LiRhTe2 (P-3m1)

LiRhTe2 was modelled from NaRhTe2 (P-3m1) by replacing Na by Li.

The geometry is from r2SCAN (VASP, 520 eV cutoff) under symmetry constraints. Values from PBEsol (Quantum ESPRESSO), the machine-learned potential PET-OMat-S and SCAN+rVV10 (VASP) follow a separate relaxation.

Computing times, on virtual CPUs of a shared Intel Xeon server
Method | k-points | One run
r2SCAN (VASP) | 11×11×6 | not given
r2SCAN (GPAW) | 11×11×6 | 2.4 min on 4 CPUs
PBEsol (Quantum ESPRESSO) | 11×11×6 | not given
r2SCAN+rVV10 (VASP) | 11×11×6 | not given
SCAN+rVV10 (VASP) | 11×11×6 | not given
PET-OMat-S | n/a | under 1 s on 1 CPU
PBEsol+DMFT (w2dynamics) | 12×12×8 | not given
One run is the wall time to compute the 4-atom cell from scratch, at fixed geometry with those k-points, plus any analysis of its bands, orbitals and charges, which differs between methods. DMFT's k-points and times are for primitive cells, which can have fewer atoms, and one run covers its bands and all the iterations of its loop.

The cell's proportions changed by 24% as it relaxed. The Fermi velocity is from interpolated bands, which at times puts it 10 to 20% too low. SCAN+rVV10 is the meta-GGA SCAN with nonlocal correlation for dispersion forces. The density of states is a broadened average over interpolated bands, and can be 20% or more from the value at the Fermi level itself.

The crystal is trigonal (P-3m1). Its primitive cell in extended XYZ format, in Å:
4
Lattice="4.0849 0 0 -2.0425 3.5376 0 0 0 6.0606" pbc="T T T"
Li 0 0 0
Rh 0 0 3.03
Te 0 2.358 1.723
Te 2.042 1.179 4.338

At 0 K, PBEsol finds no imaginary vibration at the zone centre.

Formation energy (eV/atom): r2SCAN gives −0.710, PBEsol gives −0.613, PET-OMat-S gives −0.619, SCAN+rVV10 gives −0.706
Volume per atom (Å³): r2SCAN gives 21.90, PBEsol gives 20.77, PET-OMat-S gives 22.03, SCAN+rVV10 gives 21.16
Bulk modulus (GPa): PBEsol gives 55, PET-OMat-S gives 51
Density of states at E_F (states/eV per atom): r2SCAN gives 0.21, PBEsol gives 0.32, SCAN+rVV10 gives 0.25
Shear modulus (GPa): PBEsol gives 33, PET-OMat-S gives 27
Debye temperature from elasticity (K): PBEsol gives 257, PET-OMat-S gives 235
Highest phonon at Γ (cm⁻¹): PBEsol gives 327, PET-OMat-S gives 265
Mean Fermi velocity (10⁵ m/s): r2SCAN gives 3.2, PBEsol gives 4.0, SCAN+rVV10 gives 3.5

It has no band gap in r2SCAN, and the states at the Fermi level are mainly Rh d and Te p. Dynamical mean-field theory (PBEsol+DMFT in w2dynamics; U = 4.5 eV and J = 0.67 eV on Rh d; a static U of 2 eV on Te p) describes the paramagnet at 600 K. Such results depend on U and J, and some true Mott insulators stay metals. The paramagnet is a Fermi liquid. It has a mass enhancement of 1.0 and no large unscreened d moment.